Relaxed structures: AgAlS2

A uniaxial stress strained AgAlS2 along [11-20]. Positive strain is tensile. The atoms and the rest of the lattice relaxed, so that the only stress is the imposed one.

AgAlS2 (P3m1), relaxed in HSE06 (VASP):
{"group": "P3m1", "cell": {"a": 3.517, "c": 6.853}, "sites": [["Ag", "1a", 0, 0, 0.9983], ["Al", "1b", "1/3", "2/3", 0.463], ["S", "1a", 0, 0, 0.6431], ["S", "1c", "2/3", "1/3", 0.2605]]}

AgAlS2 (P3m1), relaxed in AM05 (VASP):
{"group": "P3m1", "cell": {"a": 3.5, "c": 6.757}, "sites": [["Ag", "1a", 0, 0, 0.0007], ["Al", "1b", "1/3", "2/3", 0.4629], ["S", "1a", 0, 0, 0.6466], ["S", "1c", "2/3", "1/3", 0.2548]]}

AgAlS2 (P3m1), relaxed in WC (SIESTA):
{"group": "P3m1", "cell": {"a": 3.508, "c": 6.83}, "sites": [["Ag", "1a", 0, 0, 0.0002], ["Al", "1b", "1/3", "2/3", 0.4633], ["S", "1a", 0, 0, 0.6463], ["S", "1c", "2/3", "1/3", 0.2552]]}

AgAlS2 (P3m1), -1% uniaxial strain along [11-20], relaxed in HSE06 (VASP):
{"group": "Cm", "cell": {"a": 6.113, "b": 3.482, "c": 6.865, "beta": 90.01}, "sites": [["Ag", "2a", 0.0063, 0, 0.0022], ["Al", "2a", 0.1655, 0.5, 0.5369], ["S", "2a", 0.3301, 0, 0.7393], ["S", "2a", 0.4981, 0.5, 0.3566]]}

AgAlS2 (P3m1), -1% uniaxial strain along [11-20], relaxed in PBEsol (Quantum ESPRESSO):
{"group": "Cm", "cell": {"a": 6.073, "b": 3.461, "c": 6.771, "beta": 90.0}, "sites": [["Ag", "2a", 0.0038, 0, 0.9999], ["Al", "2a", 0.166, 0.5, 0.5369], ["S", "2a", 0.3316, 0, 0.7452], ["S", "2a", 0.4985, 0.5, 0.353]]}

AgAlS2 (P3m1), -1% uniaxial strain along [11-20], relaxed in r2SCAN (VASP):
{"group": "Cm", "cell": {"a": 6.104, "b": 3.478, "c": 6.86, "beta": 90.04}, "sites": [["Ag", "2a", 0.005, 0, 0.0027], ["Al", "2a", 0.1658, 0.5, 0.5366], ["S", "2a", 0.3309, 0, 0.7403], ["S", "2a", 0.4983, 0.5, 0.3554]]}

AgAlS2 (P3m1), -1% uniaxial strain along [11-20], relaxed in AM05 (VASP):
{"group": "Cm", "cell": {"a": 6.08, "b": 3.465, "c": 6.771, "beta": 90.01}, "sites": [["Ag", "2a", 0.0043, 0, 0.0002], ["Al", "2a", 0.1659, 0.5, 0.4629], ["S", "2a", 0.3313, 0, 0.255], ["S", "2a", 0.4984, 0.5, 0.6469]]}

AgAlS2 (P3m1), -1% uniaxial strain along [11-20], relaxed in WC (SIESTA):
{"group": "Cm", "cell": {"a": 6.096, "b": 3.473, "c": 6.842, "beta": 90.13}, "sites": [["Ag", "2a", 0.0058, 0, 0.0003], ["Al", "2a", 0.1654, 0.5, 0.5367], ["S", "2a", 0.3315, 0, 0.7446], ["S", "2a", 0.4973, 0.5, 0.3534]]}

AgAlS2 (P3m1), -0.5% uniaxial strain along [11-20], relaxed in HSE06 (VASP):
{"group": "Cm", "cell": {"a": 6.102, "b": 3.499, "c": 6.859, "beta": 90.0}, "sites": [["Ag", "2a", 0.0032, 0, 0.9981], ["Al", "2a", 0.1661, 0.5, 0.4631], ["S", "2a", 0.3316, 0, 0.2606], ["S", "2a", 0.499, 0.5, 0.6433]]}

AgAlS2 (P3m1), -0.5% uniaxial strain along [11-20], relaxed in PBEsol (Quantum ESPRESSO):
{"group": "Cm", "cell": {"a": 6.064, "b": 3.478, "c": 6.764, "beta": 90.0}, "sites": [["Ag", "2a", 0.0019, 0, 0.9996], ["Al", "2a", 0.1663, 0.5, 0.537], ["S", "2a", 0.3325, 0, 0.7453], ["S", "2a", 0.4993, 0.5, 0.3531]]}

AgAlS2 (P3m1), -0.5% uniaxial strain along [11-20], relaxed in r2SCAN (VASP):
{"group": "Cm", "cell": {"a": 6.094, "b": 3.495, "c": 6.854, "beta": 90.02}, "sites": [["Ag", "2a", 0.0028, 0, 0.0025], ["Al", "2a", 0.1662, 0.5, 0.5366], ["S", "2a", 0.332, 0, 0.7403], ["S", "2a", 0.4991, 0.5, 0.3556]]}

AgAlS2 (P3m1), -0.5% uniaxial strain along [11-20], relaxed in AM05 (VASP):
{"group": "Cm", "cell": {"a": 6.071, "b": 3.483, "c": 6.764, "beta": 90.04}, "sites": [["Ag", "2a", 0.0019, 0, 0.0004], ["Al", "2a", 0.1664, 0.5, 0.4629], ["S", "2a", 0.3323, 0, 0.2549], ["S", "2a", 0.4994, 0.5, 0.6467]]}

AgAlS2 (P3m1), -0.5% uniaxial strain along [11-20], relaxed in WC (SIESTA):
{"group": "Cm", "cell": {"a": 6.086, "b": 3.491, "c": 6.836, "beta": 90.06}, "sites": [["Ag", "2a", 0.0029, 0, 0.0001], ["Al", "2a", 0.166, 0.5, 0.5367], ["S", "2a", 0.3324, 0, 0.7447], ["S", "2a", 0.4987, 0.5, 0.3535]]}

AgAlS2 (P3m1), +0.5% uniaxial strain along [11-20], relaxed in HSE06 (VASP):
{"group": "Cm", "cell": {"a": 6.082, "b": 3.535, "c": 6.847, "beta": 90.0}, "sites": [["Ag", "2a", 0.0034, 0, 0.9985], ["Al", "2a", 0.3327, 0, 0.463], ["S", "2a", 0.1649, 0.5, 0.2605], ["S", "2a", 0.499, 0.5, 0.643]]}

AgAlS2 (P3m1), +0.5% uniaxial strain along [11-20], relaxed in PBEsol (Quantum ESPRESSO):
{"group": "Cm", "cell": {"a": 6.046, "b": 3.513, "c": 6.75, "beta": 90.0}, "sites": [["Ag", "2a", 0.002, 0, 0.9991], ["Al", "2a", 0.333, 0, 0.537], ["S", "2a", 0.1658, 0.5, 0.7455], ["S", "2a", 0.4993, 0.5, 0.3534]]}

AgAlS2 (P3m1), +0.5% uniaxial strain along [11-20], relaxed in r2SCAN (VASP):
{"group": "Cm", "cell": {"a": 6.074, "b": 3.53, "c": 6.842, "beta": 90.04}, "sites": [["Ag", "2a", 0.0029, 0, 0.0021], ["Al", "2a", 0.3328, 0, 0.5366], ["S", "2a", 0.1653, 0.5, 0.7405], ["S", "2a", 0.499, 0.5, 0.3558]]}

AgAlS2 (P3m1), +0.5% uniaxial strain along [11-20], relaxed in AM05 (VASP):
{"group": "Cm", "cell": {"a": 6.054, "b": 3.518, "c": 6.75, "beta": 90.01}, "sites": [["Ag", "2a", 0.0023, 0, 0.0009], ["Al", "2a", 0.3329, 0, 0.4629], ["S", "2a", 0.1656, 0.5, 0.2547], ["S", "2a", 0.4992, 0.5, 0.6464]]}

AgAlS2 (P3m1), +0.5% uniaxial strain along [11-20], relaxed in WC (SIESTA):
{"group": "Cm", "cell": {"a": 6.067, "b": 3.526, "c": 6.823, "beta": 90.06}, "sites": [["Ag", "2a", 0.0028, 0, 0.9996], ["Al", "2a", 0.3327, 0, 0.5367], ["S", "2a", 0.1657, 0.5, 0.7449], ["S", "2a", 0.4988, 0.5, 0.3538]]}

AgAlS2 (P3m1), +1% uniaxial strain along [11-20], relaxed in HSE06 (VASP):
{"group": "Cm", "cell": {"a": 6.072, "b": 3.552, "c": 6.841, "beta": 90.0}, "sites": [["Ag", "2a", 0.0065, 0, 0.9987], ["Al", "2a", 0.3321, 0, 0.4631], ["S", "2a", 0.1632, 0.5, 0.2604], ["S", "2a", 0.4981, 0.5, 0.6429]]}

AgAlS2 (P3m1), +1% uniaxial strain along [11-20], relaxed in PBEsol (Quantum ESPRESSO):
{"group": "Cm", "cell": {"a": 6.037, "b": 3.531, "c": 6.743, "beta": 90.01}, "sites": [["Ag", "2a", 0.004, 0, 0.9988], ["Al", "2a", 0.3327, 0, 0.537], ["S", "2a", 0.1648, 0.5, 0.7456], ["S", "2a", 0.4985, 0.5, 0.3536]]}

AgAlS2 (P3m1), +1% uniaxial strain along [11-20], relaxed in r2SCAN (VASP):
{"group": "Cm", "cell": {"a": 6.065, "b": 3.548, "c": 6.835, "beta": 90.06}, "sites": [["Ag", "2a", 0.0052, 0, 0.0018], ["Al", "2a", 0.3325, 0, 0.5366], ["S", "2a", 0.1641, 0.5, 0.7406], ["S", "2a", 0.4983, 0.5, 0.356]]}

AgAlS2 (P3m1), +1% uniaxial strain along [11-20], relaxed in AM05 (VASP):
{"group": "Cm", "cell": {"a": 6.045, "b": 3.535, "c": 6.743, "beta": 90.02}, "sites": [["Ag", "2a", 0.0047, 0, 0.0012], ["Al", "2a", 0.3325, 0, 0.4629], ["S", "2a", 0.1644, 0.5, 0.2547], ["S", "2a", 0.4985, 0.5, 0.6463]]}

AgAlS2 (P3m1), +1% uniaxial strain along [11-20], relaxed in WC (SIESTA):
{"group": "Cm", "cell": {"a": 6.057, "b": 3.543, "c": 6.816, "beta": 90.14}, "sites": [["Ag", "2a", 0.0059, 0, 0.9993], ["Al", "2a", 0.332, 0, 0.5367], ["S", "2a", 0.1647, 0.5, 0.745], ["S", "2a", 0.4974, 0.5, 0.3539]]}

AgAlS2 (P3m1), +1% uniaxial strain along [11-20], other dimensions held, relaxed in HSE06 (VASP):
{"group": "Cm", "cell": {"a": 6.092, "b": 3.552, "c": 6.854, "beta": 90.0}, "sites": [["Ag", "2a", 0.0054, 0, 0.9986], ["Al", "2a", 0.3323, 0, 0.4631], ["S", "2a", 0.1638, 0.5, 0.2607], ["S", "2a", 0.4985, 0.5, 0.6427]]}

AgAlS2 (P3m1), +1% uniaxial strain along [11-20], other dimensions held, relaxed in PBEsol (Quantum ESPRESSO):
{"group": "Cm", "cell": {"a": 6.054, "b": 3.531, "c": 6.757, "beta": 90.0}, "sites": [["Ag", "2a", 0.0033, 0, 0.001], ["Al", "2a", 0.3328, 0, 0.4631], ["S", "2a", 0.1651, 0.5, 0.2546], ["S", "2a", 0.4989, 0.5, 0.6463]]}

AgAlS2 (P3m1), +1% uniaxial strain along [11-20], other dimensions held, relaxed in r2SCAN (VASP):
{"group": "Cm", "cell": {"a": 6.084, "b": 3.548, "c": 6.849, "beta": 90.0}, "sites": [["Ag", "2a", 0.0047, 0, 0.998], ["Al", "2a", 0.3325, 0, 0.4634], ["S", "2a", 0.1642, 0.5, 0.2597], ["S", "2a", 0.4986, 0.5, 0.6439]]}

AgAlS2 (P3m1), +1% uniaxial strain along [11-20], other dimensions held, relaxed in AM05 (VASP):
{"group": "Cm", "cell": {"a": 6.063, "b": 3.535, "c": 6.757, "beta": 90.0}, "sites": [["Ag", "2a", 0.0037, 0, 0.001], ["Al", "2a", 0.3327, 0, 0.4629], ["S", "2a", 0.1648, 0.5, 0.2549], ["S", "2a", 0.4988, 0.5, 0.6461]]}

AgAlS2 (P3m1), +1% uniaxial strain along [11-20], other dimensions held, relaxed in WC (SIESTA):
{"group": "Cm", "cell": {"a": 6.077, "b": 3.543, "c": 6.83, "beta": 90.0}, "sites": [["Ag", "2a", 0.0037, 0, 0.0006], ["Al", "2a", 0.3326, 0, 0.4633], ["S", "2a", 0.1651, 0.5, 0.2552], ["S", "2a", 0.4986, 0.5, 0.6459]]}
